GeSb2P2I2 (R3m)

This crystal was derived from SnBi2P2I2 (R3m; itself made from MnBi2Te4 by substitution) by replacing Bi by Sb, then replacing Sn by Ge.

Method
Structure relaxed by PBE in the program VASP. Relaxed separately: the machine-learned potential PET-MAD-S 1.6.

Computing times, on virtual CPUs of a shared server
Method | k-points | One run
PBE (VASP) | 11×11×11 | 3.3 min on 4 CPUs
PET-MAD-S 1.6 | n/a | under 1 s on 1 CPU
One run is the wall time to compute the 7-atom cell from scratch, at fixed geometry with those k-points, plus any analysis of its bands, orbitals and charges, which differs between methods.

A machine-learned potential finds that this structure, once disturbed, distorts and gains at least 142 meV per atom. The density of states is a broadened average over interpolated bands, and can be 20% or more from the value at the Fermi level itself. The formation energy's elemental references include the I2 molecule and orthorhombic P.

Properties
Property | PBE | PET-MAD-S 1.6
Formation energy (eV/atom) | 0.092 | 0.102
Volume per atom (Å³) | 27.58 | 27.51
Density of states at E_F (states/eV per atom) | 0.58 | n/a

It has no band gap in PBE, and the states at the Fermi level are mainly I p, Sb p and P p.

Stability
At 0 K, PET-MAD-S 1.6 finds it unstable, with imaginary vibration at the zone centre (down to 42i cm⁻¹). In PBE it is unstable against its elements.

Structure
The crystal is trigonal (R3m). Its primitive cell in extended XYZ format, in Å:
7
Lattice="-1.9191 3.3239 0 1.9191 3.3239 0 1.9191 -1.108 -15.1347" pbc="T T T"
P 0 2.216 -9.492
P 1.919 3.324 -13.269
Ge 0 2.216 -14.349
I 1.919 3.324 -6.518
I 0 2.216 -1.819
Sb 0 4.432 -4.205
Sb 1.919 1.108 -10.887